Relaxed structures: MgHf4InC2

In MgHf4InC2, one In atom in 4 was replaced by Cd, Sn or Hg. All runs used one cell of 32 atoms, in which the atoms and the lattice relaxed.

MgHf4InC2 (P-6m2), relaxed in HSE06:
{"group": "P-6m2", "cell": {"a": 3.297, "c": 15.285}, "sites": [["C", "2i", "2/3", "1/3", 0.2564], ["Hf", "2g", 0, 0, 0.3357], ["Hf", "2h", "1/3", "2/3", 0.1754], ["In", "1d", "1/3", "2/3", 0.5], ["Mg", "1a", 0, 0, 0]]}

MgHf4InC2 (P-6m2), relaxed in HISS:
{"group": "P-6m2", "cell": {"a": 3.29, "c": 15.257}, "sites": [["C", "2i", "2/3", "1/3", 0.2568], ["Hf", "2g", 0, 0, 0.336], ["Hf", "2h", "1/3", "2/3", 0.1758], ["In", "1d", "1/3", "2/3", 0.5], ["Mg", "1a", 0, 0, 0]]}

Cd substituting for In in MgHf4InC2 (P-6m2), 1 in 4, relaxed in r2SCAN (doubtful: the k-mesh, or the interpolation on it, may be too coarse):
{"group": "P-6m2", "cell": {"a": 6.584, "c": 15.265}, "sites": [["C", "2i", "2/3", "1/3", 0.2569], ["C", "6n", 0.1668, 0.3335, 0.2563], ["Cd", "1b", 0, 0, 0.5], ["Hf", "2g", 0, 0, 0.1749], ["Hf", "2h", "1/3", "2/3", 0.3363], ["Hf", "6n", 0.3319, 0.1659, 0.3363], ["Hf", "6n", 0.5, 0.0001, 0.1752], ["In", "3k", 0.0009, 0.5004, 0.5], ["Mg", "1c", "1/3", "2/3", 0], ["Mg", "3j", 0.3335, 0.1668, 0]]}

Cd substituting for In in MgHf4InC2 (P-6m2), 1 in 4, relaxed in PBEsol (doubtful: the k-mesh, or the interpolation on it, may be too coarse):
{"group": "P-6m2", "cell": {"a": 6.535, "c": 15.174}, "sites": [["C", "2i", "2/3", "1/3", 0.2568], ["C", "6n", 0.1668, 0.3335, 0.2562], ["Cd", "1b", 0, 0, 0.5], ["Hf", "2g", 0, 0, 0.175], ["Hf", "2h", "1/3", "2/3", 0.3364], ["Hf", "6n", 0.332, 0.166, 0.3365], ["Hf", "6n", 0.5, 0.0001, 0.1753], ["In", "3k", 0.0012, 0.5006, 0.5], ["Mg", "1c", "1/3", "2/3", 0], ["Mg", "3j", 0.3335, 0.1668, 0]]}

Cd substituting for In in MgHf4InC2 (P-6m2), 1 in 4, relaxed in HSE06 (doubtful: the k-mesh, or the interpolation on it, may be too coarse):
{"group": "P-6m2", "cell": {"a": 6.59, "c": 15.3}, "sites": [["C", "2i", "2/3", "1/3", 0.2567], ["C", "6n", 0.1668, 0.3336, 0.2561], ["Cd", "1b", 0, 0, 0.5], ["Hf", "2g", 0, 0, 0.175], ["Hf", "2h", "1/3", "2/3", 0.3358], ["Hf", "6n", 0.332, 0.166, 0.3357], ["Hf", "6n", 0.5, 0.0001, 0.1753], ["In", "3k", 0.0008, 0.5004, 0.5], ["Mg", "1c", "1/3", "2/3", 0], ["Mg", "3j", 0.3335, 0.1667, 0]]}

Sn substituting for In in MgHf4InC2 (P-6m2), 1 in 4, relaxed in r2SCAN:
{"group": "P-6m2", "cell": {"a": 6.596, "c": 15.193}, "sites": [["C", "2i", "2/3", "1/3", 0.2567], ["C", "6n", 0.1665, 0.333, 0.2572], ["Hf", "2g", 0, 0, 0.1759], ["Hf", "2h", "1/3", "2/3", 0.3366], ["Hf", "6n", 0.3345, 0.1673, 0.3372], ["Hf", "6n", 0.5001, 0.0001, 0.1756], ["In", "3k", 0.0018, 0.5009, 0.5], ["Mg", "1c", "1/3", "2/3", 0], ["Mg", "3j", 0.3332, 0.1666, 0], ["Sn", "1b", 0, 0, 0.5]]}

Sn substituting for In in MgHf4InC2 (P-6m2), 1 in 4, relaxed in PBEsol:
{"group": "P-6m2", "cell": {"a": 6.549, "c": 15.097}, "sites": [["C", "2i", "2/3", "1/3", 0.2566], ["C", "6n", 0.1665, 0.333, 0.257], ["Hf", "2g", 0, 0, 0.1758], ["Hf", "2h", "1/3", "2/3", 0.3369], ["Hf", "6n", 0.3344, 0.1672, 0.3374], ["Hf", "6n", 0.5, 0.0001, 0.1756], ["In", "3k", 0.0014, 0.5007, 0.5], ["Mg", "1c", "1/3", "2/3", 0], ["Mg", "3j", 0.3332, 0.1666, 0], ["Sn", "1b", 0, 0, 0.5]]}

Sn substituting for In in MgHf4InC2 (P-6m2), 1 in 4, relaxed in HSE06:
{"group": "P-6m2", "cell": {"a": 6.6, "c": 15.226}, "sites": [["C", "2i", "2/3", "1/3", 0.2567], ["C", "6n", 0.1665, 0.333, 0.2572], ["Hf", "2g", 0, 0, 0.1762], ["Hf", "2h", "1/3", "2/3", 0.3362], ["Hf", "6n", 0.3345, 0.1673, 0.3369], ["Hf", "6n", 0.5001, 0.0002, 0.176], ["In", "3k", 0.0019, 0.501, 0.5], ["Mg", "1c", "1/3", "2/3", 0], ["Mg", "3j", 0.3332, 0.1666, 0], ["Sn", "1b", 0, 0, 0.5]]}

Hg substituting for In in MgHf4InC2 (P-6m2), 1 in 4, relaxed in r2SCAN (doubtful: the k-mesh, or the interpolation on it, may be too coarse):
{"group": "P-6m2", "cell": {"a": 6.587, "c": 15.227}, "sites": [["C", "2i", "2/3", "1/3", 0.2576], ["C", "6n", 0.1666, 0.3332, 0.2569], ["Hf", "2g", 0, 0, 0.1752], ["Hf", "2h", "1/3", "2/3", 0.3366], ["Hf", "6n", 0.3317, 0.1658, 0.3373], ["Hf", "6n", 0.5002, 0.0004, 0.1756], ["Hg", "1b", 0, 0, 0.5], ["In", "3k", 0.0029, 0.5015, 0.5], ["Mg", "1c", "1/3", "2/3", 0], ["Mg", "3j", 0.3335, 0.1667, 0]]}

Hg substituting for In in MgHf4InC2 (P-6m2), 1 in 4, relaxed in PBEsol (doubtful: the k-mesh, or the interpolation on it, may be too coarse):
{"group": "P-6m2", "cell": {"a": 6.538, "c": 15.142}, "sites": [["C", "2i", "2/3", "1/3", 0.2574], ["C", "6n", 0.1666, 0.3332, 0.2568], ["Hf", "2g", 0, 0, 0.1752], ["Hf", "2h", "1/3", "2/3", 0.3366], ["Hf", "6n", 0.3317, 0.1659, 0.3373], ["Hf", "6n", 0.5002, 0.0004, 0.1757], ["Hg", "1b", 0, 0, 0.5], ["In", "3k", 0.003, 0.5015, 0.5], ["Mg", "1c", "1/3", "2/3", 0], ["Mg", "3j", 0.3334, 0.1667, 0]]}

Hg substituting for In in MgHf4InC2 (P-6m2), 1 in 4, relaxed in HSE06 (doubtful: the k-mesh, or the interpolation on it, may be too coarse):
{"group": "P-6m2", "cell": {"a": 6.592, "c": 15.261}, "sites": [["C", "2i", "2/3", "1/3", 0.2574], ["C", "6n", 0.1666, 0.3333, 0.2568], ["Hf", "2g", 0, 0, 0.1753], ["Hf", "2h", "1/3", "2/3", 0.3361], ["Hf", "6n", 0.3317, 0.1659, 0.3368], ["Hf", "6n", 0.5002, 0.0004, 0.1757], ["Hg", "1b", 0, 0, 0.5], ["In", "3k", 0.003, 0.5015, 0.5], ["Mg", "1c", "1/3", "2/3", 0], ["Mg", "3j", 0.3334, 0.1667, 0]]}

Hg substituting for In in MgHf4InC2 (P-6m2), 1 in 4, relaxed in HISS (doubtful: the k-mesh, or the interpolation on it, may be too coarse):
{"group": "P-6m2", "cell": {"a": 6.579, "c": 15.229}, "sites": [["C", "2i", "2/3", "1/3", 0.2578], ["C", "6n", 0.1666, 0.3333, 0.2572], ["Hf", "2g", 0, 0, 0.1757], ["Hf", "2h", "1/3", "2/3", 0.3364], ["Hf", "6n", 0.3317, 0.1659, 0.3371], ["Hf", "6n", 0.5002, 0.0005, 0.1761], ["Hg", "1b", 0, 0, 0.5], ["In", "3k", 0.003, 0.5015, 0.5], ["Mg", "1c", "1/3", "2/3", 0], ["Mg", "3j", 0.3334, 0.1667, 0]]}
